Relaxed structures: Sn3S2Se

Biaxial strain was applied to Sn3S2Se in the (100) plane. Positive strain is tensile. Indices refer to the conventional cell of the ordered crystal (Immm). On the cubic axes of the simpler crystal in which S and Se aren't told apart, (100) is of the type {110}. The atoms and the rest of the lattice relaxed, so that the only stress is the imposed one.

Sn3S2Se (Immm), -1% biaxial strain in the (100) plane, relaxed in PBEsol (GPAW):
{"group": "Immm", "cell": {"a": 4.137, "b": 5.756, "c": 12.18}, "sites": [["S", "4j", 0, 0.5, 0.3355], ["Se", "2d", 0, 0.5, 0], ["Sn", "2a", 0, 0, 0], ["Sn", "4i", 0, 0, 0.3267]]}

Sn3S2Se (Immm), -2% biaxial strain in the (100) plane, relaxed in PBEsol (GPAW):
{"group": "Immm", "cell": {"a": 4.17, "b": 5.698, "c": 12.057}, "sites": [["S", "4j", 0, 0.5, 0.1643], ["Se", "2b", 0, 0.5, 0.5], ["Sn", "2c", 0, 0, 0.5], ["Sn", "4i", 0, 0, 0.1734]]}

Sn3S2Se (Immm), -3% biaxial strain in the (100) plane, relaxed in PBEsol (GPAW):
{"group": "Immm", "cell": {"a": 4.207, "b": 5.64, "c": 11.934}, "sites": [["S", "4j", 0, 0.5, 0.164], ["Se", "2b", 0, 0.5, 0.5], ["Sn", "2c", 0, 0, 0.5], ["Sn", "4i", 0, 0, 0.1736]]}

Sn3S2Se (Immm), -3% biaxial strain in the (100) plane, other dimensions held, relaxed in PBEsol (GPAW):
{"group": "Immm", "cell": {"a": 4.105, "b": 5.64, "c": 11.934}, "sites": [["S", "4j", 0, 0.5, 0.1639], ["Se", "2b", 0, 0.5, 0.5], ["Sn", "2c", 0, 0, 0.5], ["Sn", "4i", 0, 0, 0.1735]]}
